Crystal record: ZrPt7Si5Ge3 (Pm)

This crystal was derived from TiPt7Si5Ge3 (Pm; itself made from PtSi by substitution) by replacing Ti by Zr.

How was it computed?
PBEsol: plane-wave DFT (GPAW), gave the structure
PET-OMat-S: machine-learned potential, relaxed for itself

Computing times, on virtual CPUs of a shared server
Method | k-points | One run
PBEsol (GPAW) | 5×8×3 | 3.9 min on 8 CPUs
MS2 (VASP) | 5×8×3 | not given
PET-OMat-S | n/a | under 1 s on 1 CPU
One run is the wall time to compute the 16-atom cell from scratch, at fixed geometry with those k-points, plus any analysis of its bands, orbitals and charges, which differs between methods.

The density of states is a broadened average over interpolated bands, and can be 20% or more from the value at the Fermi level itself.

Where are the atoms?
The crystal is monoclinic (Pm). Its primitive cell in extended XYZ format, in Å:
16
Lattice="6.0779 -0.3191 0 0 0 3.5639 0.6087 -11.6927 0" pbc="T T T"
Si 0.411 -3.886 1.782
Si 3.464 -4.891 0
Si 1.374 -9.915 1.782
Si 0.412 -7.898 0
Si 4.326 -10.833 0
Zr 4.869 -6.483 1.782
Ge 5.657 -2.11 0
Ge 2.673 -1.224 1.782
Ge 2.298 -6.747 1.782
Pt 4.232 -3.257 1.782
Pt 1.912 -2.974 0
Pt 1.96 -11.673 0
Pt 5.156 -9.207 1.782
Pt 2.716 -8.872 0
Pt 5.065 -0.269 1.782
Pt 0.89 -5.539 0

What is known of its stability?
At 0 K, PET-OMat-S finds no imaginary vibration in a supercell of 64 atoms.

What does the calculation predict?
Method | Formation energy (eV/atom) | Volume per atom (Å³) | Bulk modulus (GPa) | Density of states within 0.4 eV of E_F (states/eV per atom)
PBEsol | −0.614 | 15.79 | n/a | 0.32
PET-OMat-S | −0.568 | 16.45 | 142 | n/a

It has no band gap in PBEsol.